Relaxed structures: Hf2Zr2C2SeS

The Zr and Hf atoms of Hf2Zr2C2SeS were arranged in different patterns on the sites that they share. All patterns used one cell of 16 atoms with 8 of these sites, and the atoms and the lattice relaxed.

Hf2Zr2C2SeS (P-6m2), P-6m2 order with 32% unlike pairs, relaxed in r2SCAN:
{"group": "P-6m2", "cell": {"a": 3.428, "c": 12.311}, "sites": [["C", "2i", "2/3", "1/3", 0.2607], ["Hf", "2g", 0, 0, 0.3537], ["S", "1d", "1/3", "2/3", 0.5], ["Se", "1a", 0, 0, 0], ["Zr", "2h", "1/3", "2/3", 0.1585]]}

Hf2Zr2C2SeS (P-6m2), P-6m2 order with 32% unlike pairs, relaxed in PBEsol:
{"group": "P-6m2", "cell": {"a": 3.389, "c": 12.236}, "sites": [["C", "2i", "2/3", "1/3", 0.2599], ["Hf", "2g", 0, 0, 0.3547], ["S", "1d", "1/3", "2/3", 0.5], ["Se", "1a", 0, 0, 0], ["Zr", "2h", "1/3", "2/3", 0.1578]]}

Hf2Zr2C2SeS (P-6m2), P-6m2 order with 37% unlike pairs, relaxed in r2SCAN:
{"group": "P-6m2", "cell": {"a": 3.428, "c": 24.628}, "sites": [["C", "2i", "2/3", "1/3", 0.1303], ["C", "2i", "2/3", "1/3", 0.3751], ["Hf", "2g", 0, 0, 0.1771], ["Hf", "2h", "1/3", "2/3", 0.4216], ["S", "2h", "1/3", "2/3", 0.2496], ["Se", "1a", 0, 0, 0], ["Se", "1b", 0, 0, 0.5], ["Zr", "2g", 0, 0, 0.3242], ["Zr", "2h", "1/3", "2/3", 0.0792]]}

Hf2Zr2C2SeS (P-6m2), P-6m2 order with 37% unlike pairs, relaxed in PBEsol:
{"group": "P-6m2", "cell": {"a": 3.39, "c": 24.477}, "sites": [["C", "2i", "2/3", "1/3", 0.1299], ["C", "2i", "2/3", "1/3", 0.3746], ["Hf", "2g", 0, 0, 0.1776], ["Hf", "2h", "1/3", "2/3", 0.4218], ["S", "2h", "1/3", "2/3", 0.2496], ["Se", "1a", 0, 0, 0], ["Se", "1b", 0, 0, 0.5], ["Zr", "2g", 0, 0, 0.3236], ["Zr", "2h", "1/3", "2/3", 0.0789]]}

Hf2Zr2C2SeS (P3m1), P3m1 order with 37% unlike pairs, relaxed in r2SCAN:
{"group": "P3m1", "cell": {"a": 3.428, "c": 12.316}, "sites": [["C", "1c", "2/3", "1/3", 0.2518], ["C", "1c", "2/3", "1/3", 0.7412], ["Hf", "1a", 0, 0, 0.6475], ["Hf", "1b", "1/3", "2/3", 0.1581], ["S", "1b", "1/3", "2/3", 0.5027], ["Se", "1a", 0, 0, 0.0025], ["Zr", "1a", 0, 0, 0.3534], ["Zr", "1b", "1/3", "2/3", 0.8429]]}

Hf2Zr2C2SeS (P3m1), P3m1 order with 37% unlike pairs, relaxed in PBEsol:
{"group": "P3m1", "cell": {"a": 3.389, "c": 12.24}, "sites": [["C", "1c", "2/3", "1/3", 0.2524], ["C", "1c", "2/3", "1/3", 0.7417], ["Hf", "1a", 0, 0, 0.6464], ["Hf", "1b", "1/3", "2/3", 0.1575], ["S", "1b", "1/3", "2/3", 0.5022], ["Se", "1a", 0, 0, 0.0021], ["Zr", "1a", 0, 0, 0.3544], ["Zr", "1b", "1/3", "2/3", 0.8433]]}

Hf2Zr2C2SeS (P3m1), P3m1 order with 5% unlike pairs, relaxed in r2SCAN:
{"group": "P3m1", "cell": {"a": 3.428, "c": 12.314}, "sites": [["C", "1c", "2/3", "1/3", 0.2552], ["C", "1c", "2/3", "1/3", 0.7447], ["Hf", "1a", 0, 0, 0.6482], ["Hf", "1b", "1/3", "2/3", 0.8412], ["S", "1b", "1/3", "2/3", 0.504], ["Se", "1a", 0, 0, 0.9961], ["Zr", "1a", 0, 0, 0.354], ["Zr", "1b", "1/3", "2/3", 0.1566]]}

Hf2Zr2C2SeS (P3m1), P3m1 order with 5% unlike pairs, relaxed in PBEsol:
{"group": "P3m1", "cell": {"a": 3.389, "c": 12.239}, "sites": [["C", "1c", "2/3", "1/3", 0.2554], ["C", "1c", "2/3", "1/3", 0.7447], ["Hf", "1a", 0, 0, 0.353], ["Hf", "1b", "1/3", "2/3", 0.1582], ["S", "1b", "1/3", "2/3", 0.4966], ["Se", "1a", 0, 0, 0.0032], ["Zr", "1a", 0, 0, 0.645], ["Zr", "1b", "1/3", "2/3", 0.844]]}
